Relaxed structures: Sn2SbAuTe5

In Sn2SbAuTe5, every Te atom was replaced by S or Se. Each began in the structure of Sn2SbAuTe5, and the atoms and the lattice relaxed within its symmetry.

Sn2SbAuTe5 (P3m1), relaxed in PBE (VASP):
{"group": "P3m1", "cell": {"a": 4.376, "c": 16.631}, "sites": [["Au", "1a", 0, 0, 0.6631], ["Sb", "1a", 0, 0, 0.3431], ["Sn", "1b", "1/3", "2/3", 0.8752], ["Sn", "1c", "2/3", "1/3", 0.1078], ["Te", "1a", 0, 0, 0.9909], ["Te", "1b", "1/3", "2/3", 0.2192], ["Te", "1b", "1/3", "2/3", 0.5895], ["Te", "1c", "2/3", "1/3", 0.444], ["Te", "1c", "2/3", "1/3", 0.7671]]}
